Relaxed structures: SnZnTe2

In SnZnTe2, every Zn atom was replaced by Mg or Cd. Each began in the structure of SnZnTe2, and the atoms and the lattice relaxed within its symmetry.

SnZnTe2 (P-6m2), unstable to distortion according to a learned potential, relaxed in PBE+D3(BJ) (VASP):
{"group": "P-6m2", "cell": {"a": 4.268, "c": 17.486}, "sites": [["Sn", "2i", "2/3", "1/3", 0.3935], ["Te", "2g", 0, 0, 0.2999], ["Te", "2h", "1/3", "2/3", 0.1248], ["Zn", "2g", 0, 0, 0.0838]]}

SnMgTe2 (P-6m2), unstable to distortion according to a learned potential, relaxed in PBE+D3(BJ) (VASP):
{"group": "P-6m2", "cell": {"a": 4.493, "c": 17.605}, "sites": [["Mg", "2g", 0, 0, 0.1464], ["Sn", "2i", "2/3", "1/3", 0.3988], ["Te", "2g", 0, 0, 0.3128], ["Te", "2h", "1/3", "2/3", 0.1076]]}

SnCdTe2 (P-6m2), unstable to distortion according to a learned potential, relaxed in PBE+D3(BJ) (VASP):
{"group": "P-6m2", "cell": {"a": 4.479, "c": 17.152}, "sites": [["Cd", "2g", 0, 0, 0.0875], ["Sn", "2i", "2/3", "1/3", 0.3975], ["Te", "2g", 0, 0, 0.3084], ["Te", "2h", "1/3", "2/3", 0.1407]]}

SnCdTe2 (P-6m2), held on the lattice of SnZnTe2, relaxed in PBE+D3(BJ) (VASP):
{"group": "P-6m2", "cell": {"a": 4.268, "c": 17.486}, "sites": [["Cd", "2g", 0, 0, 0.0804], ["Sn", "2i", "2/3", "1/3", 0.3993], ["Te", "2g", 0, 0, 0.3057], ["Te", "2h", "1/3", "2/3", 0.1508]]}
